Computed properties of In6BiSb2Se3 (C2/m)

In6BiSb2Se3 was derived from In2SbSe (P4/mmm) by replacing 33.3% of the Sb by Bi in an ordered pattern.

How was it computed?
We optimised the atoms and lattice with plane-wave PBEsol in our DFT code, keeping the symmetry. For comparison we relaxed it with the hybrid HSE06 (our DFT code) and the hybrid HSE12s+SOC (our DFT code).

Computing times, on virtual CPUs of a shared AMD EPYC server
Method | k-points | One run
PBEsol (our DFT code) | 6×6×4 | 1.9 min on 1 CPU
r2SCAN (our DFT code) | 6×6×4 | 80 s on 2 CPUs
HSE12s+SOC (our DFT code) | 6×6×4 | 13 min on 16 CPUs
HSE06 (our DFT code) | 6×6×4 | 1.8 min on 12 CPUs
One run is the wall time to compute the 12-atom cell from scratch, at fixed geometry with those k-points, plus any analysis of its bands, orbitals and charges, which differs between methods.

A machine-learned potential finds that this structure, once disturbed, distorts and gains at least 6 meV per atom. HSE06 tends to make a metal's bands too wide and its moments too large, so a GGA is often nearer to measurement. HSE12s+SOC tends to make a metal's bands too wide and its moments too large, so a GGA is often nearer to measurement. HSE12s is a refit of the screened hybrid HSE06, with more exact exchange of half the range. The density of states is a broadened average over interpolated bands, and can be 20% or more from the value at the Fermi level itself.

Where are the atoms?
{"space_group": "C2/m (No. 12)", "abc_angstrom": [13.2, 5.98, 8.401], "angles": [90, 107.84, 90], "sites": [["Se", "2d", 0, 0.5, 0.5], ["Se", "4i", 0.1664, 0, 0.8316], ["In", "4i", 0.3305, 0, 0.1695], ["In", "2c", 0, 0, 0.5], ["In", "4i", 0.3308, 0, 0.6608], ["In", "2a", 0, 0, 0], ["Bi", "2b", 0, 0.5, 0], ["Sb", "4i", 0.1649, 0, 0.3331]]}

What is known of its stability?
At 0 K, PBEsol finds a vibration that is very soft or unstable.

What does the calculation predict?
Property | PBEsol | HSE06 | HSE12s+SOC
Formation energy (eV/atom) | −0.230 | −0.266 | n/a
Volume per atom (Å³) | 26.30 | 26.82 | 26.83
Bulk modulus (GPa) | 57 | n/a | n/a
Density of states within 0.4 eV of E_F (states/eV per atom) | 0.34 | 0.28 | 0.29
Shear modulus (GPa) | 26 | n/a | n/a
Debye temperature from elasticity (K) | 214 | n/a | n/a

It has no band gap in PBEsol. It has none in HSE12s+SOC or HSE06 either. BEEF-vdW in the program VASP disagrees on the volume per atom, giving 28.88 Å³.